Relaxed structures: Fe2Pt2PdNi3

A uniaxial stress strained Fe2Pt2PdNi3 along [001]. Positive strain is tensile. Indices refer to the conventional cell of the ordered crystal (Pmm2). The atoms and the rest of the lattice relaxed, so that the only stress is the imposed one.

Fe2Pt2PdNi3 (Pmm2), -1.5% uniaxial strain along [001], spin-polarized, relaxed in PBEsol (VASP):
{"group": "Pmm2", "cell": {"a": 3.652, "b": 3.727, "c": 7.323}, "sites": [["Fe", "1a", 0, 0, 0.5008], ["Fe", "1a", 0, 0, 0.9996], ["Ni", "1b", 0, 0.5, 0.2597], ["Ni", "1b", 0, 0.5, 0.7404], ["Ni", "1d", 0.5, 0.5, 0.5003], ["Pd", "1c", 0.5, 0, 0.7388], ["Pt", "1c", 0.5, 0, 0.2618], ["Pt", "1d", 0.5, 0.5, 0.9985]]}

Fe2Pt2PdNi3 (Pmm2), -3% uniaxial strain along [001], spin-polarized, relaxed in PBEsol (VASP):
{"group": "Pmm2", "cell": {"a": 3.675, "b": 3.748, "c": 7.212}, "sites": [["Fe", "1a", 0, 0, 0.501], ["Fe", "1a", 0, 0, 0.9995], ["Ni", "1b", 0, 0.5, 0.26], ["Ni", "1b", 0, 0.5, 0.7401], ["Ni", "1d", 0.5, 0.5, 0.5005], ["Pd", "1c", 0.5, 0, 0.7385], ["Pt", "1c", 0.5, 0, 0.2621], ["Pt", "1d", 0.5, 0.5, 0.9984]]}

Fe2Pt2PdNi3 (Pmm2), -4.5% uniaxial strain along [001], spin-polarized, relaxed in PBEsol (VASP):
{"group": "Pmm2", "cell": {"a": 3.701, "b": 3.771, "c": 7.1}, "sites": [["Fe", "1a", 0, 0, 0.5012], ["Fe", "1a", 0, 0, 0.9994], ["Ni", "1b", 0, 0.5, 0.2603], ["Ni", "1b", 0, 0.5, 0.7397], ["Ni", "1d", 0.5, 0.5, 0.5006], ["Pd", "1c", 0.5, 0, 0.7383], ["Pt", "1c", 0.5, 0, 0.2623], ["Pt", "1d", 0.5, 0.5, 0.9982]]}

Fe2Pt2PdNi3 (Pmm2), -4.5% uniaxial strain along [001], other dimensions held, spin-polarized, relaxed in PBEsol (VASP):
{"group": "Pmm2", "cell": {"a": 3.63, "b": 3.708, "c": 7.1}, "sites": [["Fe", "1a", 0, 0, 0.5014], ["Fe", "1a", 0, 0, 0.9991], ["Ni", "1b", 0, 0.5, 0.2607], ["Ni", "1b", 0, 0.5, 0.7394], ["Ni", "1d", 0.5, 0.5, 0.5008], ["Pd", "1c", 0.5, 0, 0.7384], ["Pt", "1c", 0.5, 0, 0.2621], ["Pt", "1d", 0.5, 0.5, 0.9981]]}
